Cubic CdZn2Sn from first principles

This crystal was derived from HgZn2Pb (F-43m; itself made from LiIn by substitution) by replacing Pb by Sn, then replacing Hg by Cd.

Method
GPAW relaxed the cell in PBEsol, with GPAW's PBE PAW data sets, plane waves to 550 eV, Gaussian smearing of 0.1 eV. A copy was also relaxed with the machine-learned potential MACE-MPA-0.

Computing times, on virtual CPUs of a shared server
Method | k-points | One run
PBEsol (GPAW) | 10×10×10 | 3.2 min on 2 CPUs
r2SCAN+D3(BJ) (VASP) | 10×10×10 | not given
MACE-MPA-0 | n/a | under 1 s on 1 CPU
One run is the wall time to compute the 4-atom cell from scratch, at fixed geometry with those k-points, plus any analysis of its bands, orbitals and charges, which differs between methods.

A machine-learned potential finds that this structure, once disturbed, distorts and gains at least 86 meV per atom. The density of states is a broadened average over interpolated bands, and can be 20% or more from the value at the Fermi level itself. The Fermi velocity is from interpolated bands, which at times puts it 10 to 20% too low. A review of the runs doubts the density of states from PBEsol (GPAW) and r2SCAN+D3(BJ) (VASP), as the k-mesh, or the interpolation on it, may be too coarse.

Properties
Method | Formation energy (eV/atom) | Volume per atom (Å³) | Density of states at E_F (states/eV per atom) | Mean Fermi velocity (10⁵ m/s)
PBEsol | 0.203 | 19.81 | 0.34 | 10.8
MACE-MPA-0 | 0.170 | 21.45 | n/a | n/a

It has no band gap in PBEsol. With 13×13×13 k-points in place of 10×10×10, PBEsol gives a density of states at E_F of 0.38 states/eV per atom.

Stability
At 0 K, MACE-MPA-0 finds it unstable against strain. In PBEsol it is unstable against its elements.

Structure
The crystal is cubic (F-43m). Its primitive cell in POSCAR format:
CdZn2Sn
1.0
0 3.4094 3.4094
3.4094 0 3.4094
3.4094 3.4094 0
Zn Cd Sn
2 1 1
Direct
0.5 0.5 0.5
0.25 0.25 0.25
0.75 0.75 0.75
0 0 0